Relaxed structures: MgZnO2

Superlattices of MgZnO2 and CdZnO2 were built with (001) interfaces. Each has n planes of Mg and then n of Cd, and n was varied. Each stands free: its atoms and lattice relaxed, so the two kinds of layer share one in-plane lattice. The two pure crystals are given unstrained, in the same structure.

MgCdZn2O4 (P4/mmm), 2 + 2 superlattice, unstable to distortion according to a learned potential, relaxed in LDA (VASP):
{"group": "P4/mmm", "cell": {"a": 3.083, "c": 17.342}, "sites": [["Cd", "2h", 0.5, 0.5, 0.1331], ["Mg", "2h", 0.5, 0.5, 0.3831], ["O", "1c", 0.5, 0.5, 0], ["O", "1d", 0.5, 0.5, 0.5], ["O", "2g", 0, 0, 0.1327], ["O", "2g", 0, 0, 0.3823], ["O", "2h", 0.5, 0.5, 0.2664], ["Zn", "1a", 0, 0, 0], ["Zn", "1b", 0, 0, 0.5], ["Zn", "2g", 0, 0, 0.2631]]}

CdZnO2 (P4/mmm), unstable to distortion according to a learned potential, relaxed in LDA (VASP):
{"group": "P4/mmm", "cell": {"a": 3.171, "c": 4.469}, "sites": [["Cd", "1d", 0.5, 0.5, 0.5], ["O", "1b", 0, 0, 0.5], ["O", "1c", 0.5, 0.5, 0], ["Zn", "1a", 0, 0, 0]]}
